Relaxed structures: CoCu

Films of CoCu with (10-10) faces were cut to different thicknesses. Each has the bulk's composition, and bare surfaces. The in-plane lattice was held at the bulk's, and all atoms relaxed.

The (10-10) surface of CoCu (P-3m1), 4.4 Å film, spin-polarized, relaxed in PBE (Quantum ESPRESSO):
8
Lattice="2.5156 0 0 0 8.316 0 0 0 15.9073" pbc="T T F"
Cu 1.258 1.096 6.6
Co 1.258 5.119 6.635
Cu 0 7.277 7.082
Co 0 3.172 7.24
Co 0 5.144 8.668
Cu 0 1.039 8.825
Co 1.258 3.197 9.272
Cu 1.258 7.22 9.307

The (10-10) surface of CoCu (P-3m1), 6.5 Å film, spin-polarized, relaxed in PBE (Quantum ESPRESSO):
12
Lattice="2.5156 0 0 0 8.316 0 0 0 18.0878" pbc="T T F"
Cu 1.258 1.11 6.548
Co 1.258 5.137 6.633
Cu 0 7.283 7.129
Co 0 3.197 7.237
Cu 0 1.064 8.712
Co 0 5.128 8.687
Co 1.258 3.188 9.4
Cu 1.258 7.252 9.376
Co 1.258 5.119 10.851
Cu 1.258 1.033 10.958
Co 0 3.179 11.455
Cu 0 7.206 11.539

The (10-10) surface of CoCu (P-3m1), 8.7 Å film, spin-polarized, relaxed in PBE (Quantum ESPRESSO):
16
Lattice="2.5156 0 0 0 8.316 0 0 0 20.2683" pbc="T T F"
Cu 1.258 1.12 6.514
Co 1.258 5.136 6.647
Cu 0 7.289 7.116
Co 0 3.2 7.247
Cu 0 1.059 8.679
Co 0 5.137 8.696
Co 1.258 3.195 9.4
Cu 1.258 7.251 9.386
Cu 1.258 1.065 10.882
Co 1.258 5.121 10.868
Co 0 3.179 11.573
Cu 0 7.257 11.589
Co 0 5.116 13.022
Cu 0 1.027 13.153
Co 1.258 3.18 13.622
Cu 1.258 7.196 13.754
